Relaxed structures: Mg2InCr3S8

In Mg2InCr3S8, one S atom in 16 (next to 3 Cr and 1 Mg) was replaced by P or Cl. All runs used one cell of 28 atoms, in which the atoms and the lattice relaxed.

Mg2InCr3S8 (R-3m), spin-polarized, not the ground state, relaxed in r2SCAN:
{"group": "R-3m", "cell": {"a": 7.269, "c": 18.119}, "sites": [["Cr", "9d", 0, 0.5, 0.5], ["In", "3a", 0, 0, 0], ["Mg", "6c", 0, 0, 0.3748], ["S", "6c", 0, 0, 0.2376], ["S", "18h", 0.0221, 0.5111, 0.76]]}

Mg2InCr3S8 (R-3m), spin-polarized, not the ground state, relaxed in PBEsol:
{"group": "R-3m", "cell": {"a": 7.189, "c": 18.016}, "sites": [["Cr", "9d", 0, 0.5, 0.5], ["In", "3a", 0, 0, 0], ["Mg", "6c", 0, 0, 0.3741], ["S", "6c", 0, 0, 0.2362], ["S", "18h", 0.023, 0.5115, 0.7615]]}

Mg2InCr3S8 (R-3m), spin-polarized, not the ground state, relaxed in r2SCAN+rVV10:
{"group": "R-3m", "cell": {"a": 7.243, "c": 18.068}, "sites": [["Cr", "9d", 0, 0.5, 0.5], ["In", "3a", 0, 0, 0], ["Mg", "6c", 0, 0, 0.3744], ["S", "6c", 0, 0, 0.2376], ["S", "18h", 0.0216, 0.5108, 0.7599]]}

Mg2InCr3S8 (R-3m), spin-polarized, not the ground state, relaxed in PBE0:
{"group": "R-3m", "cell": {"a": 7.261, "c": 18.078}, "sites": [["Cr", "9d", 0, 0.5, 0.5], ["In", "3a", 0, 0, 0], ["Mg", "6c", 0, 0, 0.3749], ["S", "6c", 0, 0, 0.2374], ["S", "18h", 0.0229, 0.5114, 0.7599]]}

Mg2InCr3S8 (R-3m), spin-polarized, not the ground state, relaxed in HSE06:
{"group": "R-3m", "cell": {"a": 7.264, "c": 18.083}, "sites": [["Cr", "9d", 0, 0.5, 0.5], ["In", "3a", 0, 0, 0], ["Mg", "6c", 0, 0, 0.3749], ["S", "6c", 0, 0, 0.2374], ["S", "18h", 0.0229, 0.5114, 0.76]]}

P substituting for S (next to 3 Cr and 1 Mg) in Mg2InCr3S8 (R-3m), 1 in 16, spin-polarized, not the ground state, relaxed in r2SCAN:
28
Lattice="-7.24 0 0 -3.62 -6.27 0 3.62 -2.09 12.1877" pbc="T T T"
Mg -3.62 -2.09 0.731
S -3.62 -4.321 1.688
S -7.24 -4.18 1.731
S -5.552 -0.975 1.688
S -1.688 -0.975 1.688
Cr -5.399 -5.243 3.038
Cr -1.841 -5.243 3.038
Cr 0 -2.054 3.038
P -3.62 -6.27 4.392
S -7.24 -6.137 4.374
S -5.545 -3.202 4.374
S -1.695 -3.202 4.374
Mg -3.62 -2.09 5.36
In -7.24 -4.18 6.078
Mg -3.62 -6.27 6.927
S -5.565 -5.147 7.812
S -1.675 -5.147 7.812
S 0 -2.246 7.812
S -3.62 -2.09 7.852
Cr 0 -6.266 9.145
Cr -1.807 -3.137 9.145
Cr 1.807 -3.137 9.145
S 0 -4.18 10.443
S -5.546 -7.382 10.478
S -1.694 -7.382 10.478
S -3.62 -4.047 10.478
Mg -3.62 -6.27 11.438
In -3.62 -2.09 12.16

P substituting for S (next to 3 Cr and 1 Mg) in Mg2InCr3S8 (R-3m), 1 in 16, spin-polarized, not the ground state, relaxed in PBEsol:
28
Lattice="-7.1588 0 0 -3.5794 -6.1997 0 3.5794 -2.0666 12.0966" pbc="T T T"
Mg -3.579 -2.067 0.722
S -3.579 -4.277 1.708
S -5.494 -0.961 1.708
S -1.665 -0.961 1.708
S -7.159 -4.133 1.754
Cr -5.332 -5.188 3.024
Cr -1.827 -5.188 3.024
Cr 0 -2.023 3.024
P -3.579 -6.2 4.316
S -7.159 -6.064 4.308
S -5.487 -3.168 4.308
S -1.672 -3.168 4.308
Mg -3.579 -2.067 5.324
In -7.159 -4.133 6.025
Mg -3.579 -6.2 6.847
S -5.507 -5.087 7.778
S -1.652 -5.087 7.778
S 0 -2.226 7.778
S -3.579 -2.067 7.817
Cr 0 -6.196 9.076
Cr -1.787 -3.102 9.076
Cr 1.787 -3.102 9.076
S 0 -4.133 10.341
S -5.485 -7.3 10.372
S -1.673 -7.3 10.372
S -3.579 -3.999 10.372
Mg -3.579 -6.2 11.384
In -3.579 -2.067 12.074

P substituting for S (next to 3 Cr and 1 Mg) in Mg2InCr3S8 (R-3m), 1 in 16, spin-polarized, not the ground state, relaxed in r2SCAN+rVV10:
28
Lattice="-7.214 0 0 -3.607 -6.2475 0 3.607 -2.0825 12.1527" pbc="T T T"
Mg -3.607 -2.083 0.723
S -3.607 -4.301 1.684
S -7.214 -4.165 1.726
S -5.528 -0.973 1.684
S -1.686 -0.973 1.684
Cr -5.381 -5.223 3.03
Cr -1.833 -5.223 3.03
Cr 0 -2.048 3.03
P -3.607 -6.248 4.378
S -7.214 -6.118 4.362
S -5.523 -3.188 4.362
S -1.691 -3.188 4.362
Mg -3.607 -2.083 5.351
In -7.214 -4.165 6.06
Mg -3.607 -6.248 6.9
S -5.543 -5.13 7.789
S -1.671 -5.13 7.789
S 0 -2.235 7.789
S -3.607 -2.083 7.828
Cr 0 -6.244 9.119
Cr -1.8 -3.126 9.119
Cr 1.8 -3.126 9.119
S -5.523 -7.354 10.449
S -1.691 -7.354 10.449
S 0 -4.165 10.413
S -3.607 -4.035 10.449
Mg -3.607 -6.248 11.411
In -3.607 -2.083 12.127

Cl substituting for S (next to 3 Cr and 1 Mg) in Mg2InCr3S8 (R-3m), 1 in 16, spin-polarized, not the ground state, relaxed in r2SCAN:
28
Lattice="-7.3188 0 0 -3.6594 -6.3382 0 3.6594 -2.1127 12.0781" pbc="T T T"
In -3.659 -6.338 0.024
Mg -3.659 -2.113 0.774
S -7.319 -4.225 1.614
S -3.659 -4.372 1.708
S -5.616 -0.983 1.708
S -1.703 -0.983 1.708
Cr -9.065 -5.234 2.952
Cr -5.573 -5.234 2.952
Cr -7.319 -2.209 2.952
S -7.319 -6.189 4.342
S -5.618 -3.244 4.342
S -1.7 -3.244 4.342
Cl -3.659 -6.338 4.513
Mg -3.659 -2.113 5.255
In -7.319 -4.225 6.019
Mg -3.659 -6.338 6.965
S -5.631 -5.2 7.736
S -1.688 -5.2 7.736
S 0 -2.276 7.736
S -3.659 -2.113 7.759
Cr 0 -6.341 9.063
Cr -1.832 -3.168 9.063
Cr 1.832 -3.168 9.063
S -5.626 -7.474 10.384
S -1.693 -7.474 10.384
S 0 -4.225 10.353
S -3.659 -4.067 10.384
Mg -3.659 -6.338 11.228

Cl substituting for S (next to 3 Cr and 1 Mg) in Mg2InCr3S8 (R-3m), 1 in 16, spin-polarized, not the ground state, relaxed in PBEsol:
28
Lattice="-7.2245 0 0 -3.6123 -6.2566 0 3.6123 -2.0855 12.0286" pbc="T T T"
In -3.612 -6.257 0.016
Mg -3.612 -2.086 0.752
S -3.612 -4.32 1.731
S -7.225 -4.171 1.665
S -5.547 -0.969 1.731
S -1.678 -0.969 1.731
Cr -8.956 -5.17 2.944
Cr -5.494 -5.17 2.944
Cr -7.225 -2.172 2.944
S -7.225 -6.105 4.286
S -5.55 -3.204 4.286
S -1.675 -3.204 4.286
Cl -3.612 -6.257 4.444
Mg -3.612 -2.086 5.252
In -7.225 -4.171 5.997
Mg -3.612 -6.257 6.933
S -5.565 -5.129 7.733
S -1.66 -5.129 7.733
S 0 -2.254 7.733
S -3.612 -2.086 7.753
Cr 0 -6.258 9.026
Cr -1.808 -3.127 9.026
Cr 1.808 -3.127 9.026
S -5.557 -7.38 10.312
S -1.667 -7.38 10.312
S 0 -4.171 10.284
S -3.612 -4.011 10.312
Mg -3.612 -6.257 11.195

Cl substituting for S (next to 3 Cr and 1 Mg) in Mg2InCr3S8 (R-3m), 1 in 16, spin-polarized, not the ground state, relaxed in r2SCAN+rVV10:
28
Lattice="-7.2916 0 0 -3.6458 -6.3147 0 3.6458 -2.1049 12.0413" pbc="T T T"
In -3.646 -6.315 0.024
Mg -3.646 -2.105 0.765
S -7.292 -4.21 1.612
S -3.646 -4.352 1.703
S -5.592 -0.981 1.703
S -1.7 -0.981 1.703
Cr -9.034 -5.216 2.945
Cr -5.549 -5.216 2.945
Cr -7.292 -2.198 2.945
S -7.292 -6.17 4.33
S -5.594 -3.23 4.33
S -1.698 -3.23 4.33
Cl -3.646 -6.315 4.487
Mg -3.646 -2.105 5.248
In -7.292 -4.21 6.001
Mg -3.646 -6.315 6.934
S -5.607 -5.183 7.71
S -1.685 -5.183 7.71
S 0 -2.264 7.71
S -3.646 -2.105 7.736
Cr 0 -6.317 9.035
Cr -1.825 -3.156 9.035
Cr 1.825 -3.156 9.035
S 0 -4.21 10.322
S -5.603 -7.444 10.353
S -1.689 -7.444 10.353
S -3.646 -4.055 10.353
Mg -3.646 -6.315 11.201
